Computed properties of Si3C2Ge (P63mc)

The starting structure is that of SiC (P6_3mc), with 1/3 of the C replaced by Ge in one ordered arrangement.

Method
PBEsol: plane-wave DFT (VASP), gave the structure
PET-OMat-S: machine-learned potential, relaxed for itself

Computing times, on virtual CPUs of a shared server
Method | k-points | One run
PBEsol (VASP) | 11×11×2 | 2.3 min on 2 CPUs
TPSS (VASP) | 11×11×2 | 2.3 min on 12 CPUs
PET-OMat-S | n/a | under 1 s on 1 CPU
One run is the wall time to compute the 12-atom cell from scratch, at fixed geometry with those k-points, plus any analysis of its bands, orbitals and charges, which differs between methods.

A machine-learned potential finds that this structure, once disturbed, distorts and gains at least 120 meV per atom. The density of states is a broadened average over interpolated bands, and can be 20% or more from the value at the Fermi level itself. The formation energy's elemental references include diamond-cubic C.

Structure
The crystal is hexagonal (P63mc). Its primitive cell in extended XYZ format, in Å:
12
Lattice="3.2143 0 0 -1.6072 2.7837 0 0 0 17.3147" pbc="T T T"
C 0 1.856 12.055
C 1.607 0.928 3.397
C 1.607 0.928 9.578
C 0 1.856 0.92
Si 0 1.856 13.938
Si 1.607 0.928 5.281
Si 1.607 0.928 11.489
Si 0 1.856 2.832
Si 0 0 9.029
Si 0 0 0.372
Ge 0 0 15.301
Ge 0 0 6.644

Stability
At 0 K, PET-OMat-S finds no imaginary vibration in a supercell of 48 atoms. In PBEsol it is unstable against its elements.

Properties
Property | PBEsol | PET-OMat-S
Formation energy (eV/atom) | 0.177 | 0.184
Volume per atom (Å³) | 12.91 | 13.16
Bulk modulus (GPa) | n/a | 136
Density of states within 0.4 eV of E_F (states/eV per atom) | 0.25 | n/a

It has no band gap in PBEsol.